Relaxed structures: MgYSn2

In MgYSn2, every Mg atom was replaced by Ag, Cd or In. Each began in the structure of MgYSn2, and the atoms and the lattice relaxed within its symmetry.

MgYSn2 (P4/mmm), relaxed in vdW-DF (SIESTA):
{"group": "P4/mmm", "cell": {"a": 4.883, "c": 4.419}, "sites": [["Mg", "1c", 0.5, 0.5, 0], ["Sn", "2e", 0, 0.5, 0.5], ["Y", "1a", 0, 0, 0]]}

AgYSn2 (P4/mmm), relaxed in r2SCAN (our DFT code):
{"group": "P4/mmm", "cell": {"a": 4.638, "c": 4.367}, "sites": [["Ag", "1c", 0.5, 0.5, 0], ["Sn", "2e", 0, 0.5, 0.5], ["Y", "1a", 0, 0, 0]]}

AgYSn2 (P4/mmm), relaxed in PBEsol (our DFT code):
{"group": "P4/mmm", "cell": {"a": 4.579, "c": 4.313}, "sites": [["Ag", "1c", 0.5, 0.5, 0], ["Sn", "2e", 0, 0.5, 0.5], ["Y", "1a", 0, 0, 0]]}

AgYSn2 (P4/mmm), relaxed in LDA (VASP):
{"group": "P4/mmm", "cell": {"a": 4.534, "c": 4.264}, "sites": [["Ag", "1c", 0.5, 0.5, 0], ["Sn", "2e", 0, 0.5, 0.5], ["Y", "1a", 0, 0, 0]]}

AgYSn2 (P4/mmm), relaxed in SCAN (VASP):
{"group": "P4/mmm", "cell": {"a": 4.61, "c": 4.351}, "sites": [["Ag", "1c", 0.5, 0.5, 0], ["Sn", "2e", 0, 0.5, 0.5], ["Y", "1a", 0, 0, 0]]}

AgYSn2 (P4/mmm), relaxed in r2SCAN-L (VASP):
{"group": "P4/mmm", "cell": {"a": 4.664, "c": 4.355}, "sites": [["Ag", "1c", 0.5, 0.5, 0], ["Sn", "2e", 0, 0.5, 0.5], ["Y", "1a", 0, 0, 0]]}

AgYSn2 (P4/mmm), relaxed in HSE06 (our DFT code):
{"group": "P4/mmm", "cell": {"a": 4.624, "c": 4.399}, "sites": [["Ag", "1c", 0.5, 0.5, 0], ["Sn", "2e", 0, 0.5, 0.5], ["Y", "1a", 0, 0, 0]]}

CdYSn2 (P4/mmm), relaxed in PBEsol (our DFT code):
{"group": "P4/mmm", "cell": {"a": 4.683, "c": 4.358}, "sites": [["Cd", "1c", 0.5, 0.5, 0], ["Sn", "2e", 0, 0.5, 0.5], ["Y", "1a", 0, 0, 0]]}

CdYSn2 (P4/mmm), relaxed in LDA (VASP):
{"group": "P4/mmm", "cell": {"a": 4.635, "c": 4.313}, "sites": [["Cd", "1c", 0.5, 0.5, 0], ["Sn", "2e", 0, 0.5, 0.5], ["Y", "1a", 0, 0, 0]]}

CdYSn2 (P4/mmm), relaxed in SCAN (VASP):
{"group": "P4/mmm", "cell": {"a": 4.714, "c": 4.393}, "sites": [["Cd", "1c", 0.5, 0.5, 0], ["Sn", "2e", 0, 0.5, 0.5], ["Y", "1a", 0, 0, 0]]}

CdYSn2 (P4/mmm), relaxed in r2SCAN-L (VASP):
{"group": "P4/mmm", "cell": {"a": 4.761, "c": 4.41}, "sites": [["Cd", "1c", 0.5, 0.5, 0], ["Sn", "2e", 0, 0.5, 0.5], ["Y", "1a", 0, 0, 0]]}

CdYSn2 (P4/mmm), relaxed in HSE06 (our DFT code):
{"group": "P4/mmm", "cell": {"a": 4.746, "c": 4.394}, "sites": [["Cd", "1c", 0.5, 0.5, 0], ["Sn", "2e", 0, 0.5, 0.5], ["Y", "1a", 0, 0, 0]]}

InYSn2 (P4/mmm), relaxed in PBEsol (our DFT code):
{"group": "P4/mmm", "cell": {"a": 4.653, "c": 4.553}, "sites": [["In", "1c", 0.5, 0.5, 0], ["Sn", "2e", 0, 0.5, 0.5], ["Y", "1a", 0, 0, 0]]}

InYSn2 (P4/mmm), relaxed in LDA (VASP):
{"group": "P4/mmm", "cell": {"a": 4.608, "c": 4.508}, "sites": [["In", "1c", 0.5, 0.5, 0], ["Sn", "2e", 0, 0.5, 0.5], ["Y", "1a", 0, 0, 0]]}

InYSn2 (P4/mmm), relaxed in SCAN (VASP):
{"group": "P4/mmm", "cell": {"a": 4.654, "c": 4.636}, "sites": [["In", "1c", 0.5, 0.5, 0], ["Sn", "2e", 0, 0.5, 0.5], ["Y", "1a", 0, 0, 0]]}

InYSn2 (P4/mmm), relaxed in r2SCAN-L (VASP):
{"group": "P4/mmm", "cell": {"a": 4.706, "c": 4.634}, "sites": [["In", "1c", 0.5, 0.5, 0], ["Sn", "2e", 0, 0.5, 0.5], ["Y", "1a", 0, 0, 0]]}

InYSn2 (P4/mmm), relaxed in HSE06 (our DFT code):
{"group": "P4/mmm", "cell": {"a": 4.786, "c": 4.442}, "sites": [["In", "1c", 0.5, 0.5, 0], ["Sn", "2e", 0, 0.5, 0.5], ["Y", "1a", 0, 0, 0]]}

InYSn2 (P4/mmm), relaxed in vdW-DF (SIESTA):
{"group": "P4/mmm", "cell": {"a": 4.827, "c": 4.761}, "sites": [["In", "1c", 0.5, 0.5, 0], ["Sn", "2e", 0, 0.5, 0.5], ["Y", "1a", 0, 0, 0]]}

AgYSn2 (P4/mmm), held on the lattice of MgYSn2, relaxed in r2SCAN (our DFT code):
{"group": "P4/mmm", "cell": {"a": 4.756, "c": 4.361}, "sites": [["Ag", "1c", 0.5, 0.5, 0], ["Sn", "2e", 0, 0.5, 0.5], ["Y", "1a", 0, 0, 0]]}

AgYSn2 (P4/mmm), held on the lattice of MgYSn2, relaxed in PBEsol (our DFT code):
{"group": "P4/mmm", "cell": {"a": 4.71, "c": 4.317}, "sites": [["Ag", "1c", 0.5, 0.5, 0], ["Sn", "2e", 0, 0.5, 0.5], ["Y", "1a", 0, 0, 0]]}

AgYSn2 (P4/mmm), held on the lattice of MgYSn2, relaxed in LDA (VASP):
{"group": "P4/mmm", "cell": {"a": 4.66, "c": 4.275}, "sites": [["Ag", "1c", 0.5, 0.5, 0], ["Sn", "2e", 0, 0.5, 0.5], ["Y", "1a", 0, 0, 0]]}

AgYSn2 (P4/mmm), held on the lattice of MgYSn2, relaxed in SCAN (VASP):
{"group": "P4/mmm", "cell": {"a": 4.754, "c": 4.321}, "sites": [["Ag", "1c", 0.5, 0.5, 0], ["Sn", "2e", 0, 0.5, 0.5], ["Y", "1a", 0, 0, 0]]}

AgYSn2 (P4/mmm), held on the lattice of MgYSn2, relaxed in r2SCAN-L (VASP):
{"group": "P4/mmm", "cell": {"a": 4.745, "c": 4.36}, "sites": [["Ag", "1c", 0.5, 0.5, 0], ["Sn", "2e", 0, 0.5, 0.5], ["Y", "1a", 0, 0, 0]]}

AgYSn2 (P4/mmm), held on the lattice of MgYSn2, relaxed in HSE06 (our DFT code):
{"group": "P4/mmm", "cell": {"a": 4.751, "c": 4.353}, "sites": [["Ag", "1c", 0.5, 0.5, 0], ["Sn", "2e", 0, 0.5, 0.5], ["Y", "1a", 0, 0, 0]]}
